NaAgTiF6 (P312)

This crystal was modelled from KAgZrF6 (P312) by replacing Zr by Ti, then replacing K by Na.

Method
The geometry is from r2SCAN (500 eV cutoff) under symmetry constraints. Values from the hybrid HSE06 and PBEsol follow a separate relaxation.

Computing times, on virtual CPUs of a shared AMD EPYC server
Method | k-points | One run
r2SCAN | 5×5×5 | 27 s on 1 CPU
PBEsol | 5×5×5 | 17 s on 1 CPU
r2SCAN+D3(BJ)-ATM | 5×5×5 | 44 s on 1 CPU
DD-RSH-CAM | 3×3×3 | 52 s on 1 CPU
HSE06 | 3×3×3 | 40 s on 1 CPU
One run is the wall time to compute the 9-atom cell from scratch, at fixed geometry with those k-points, plus any analysis of its bands, orbitals and charges, which differs between methods. One run of DD-RSH-CAM leaves out the run for its permittivity. Semilocal runs correct the energies, forces and stresses of HSE06 for a coarse k-mesh, and a single run's time leaves them out.

A machine-learned potential finds that this structure, once disturbed, distorts and gains at least 18 meV per atom. The HSE06 k-mesh is coarse, which can put its gap about 0.05 eV off.

Structure
The crystal is trigonal (P312). Its primitive cell in JSON:
{"lattice_angstrom": [[5.6895, 0.0, 0.0], [-2.8447, 4.9272, 0.0], [0.0, 0.0, 4.6736]], "species": ["F", "F", "F", "F", "F", "F", "Na", "Ti", "Ag"], "fractional": [[0.386, 0.0721, 0.7294], [0.9279, 0.3139, 0.7294], [0.6861, 0.614, 0.7294], [0.9279, 0.614, 0.2706], [0.6861, 0.0721, 0.2706], [0.386, 0.3139, 0.2706], [0.0, 0.0, 0.0], [0.6667, 0.3333, 0.5], [0.3333, 0.6667, 0.5]]}

Properties
Property | r2SCAN | HSE06 | PBEsol
Band gap (eV) | 2.77 | 4.73 | 2.48
Formation energy (eV/atom) | −2.990 | −2.917 | −2.727
Volume per atom (Å³) | 14.56 | 15.31 | 14.83
Bulk modulus (GPa) | n/a | 26 | 27
Long-wavelength refractive index | 1.53 | n/a | 1.57

In r2SCAN the gap is nearly direct; the valence edge is mainly Ag d; the conduction edge is mainly Ti d. The hybrid DD-RSH-CAM in a DFT program disagrees on the band gap, giving 8.60 eV.

Stability
At 0 K, r2SCAN finds it unstable, with imaginary vibration at the zone centre (down to 42i cm⁻¹).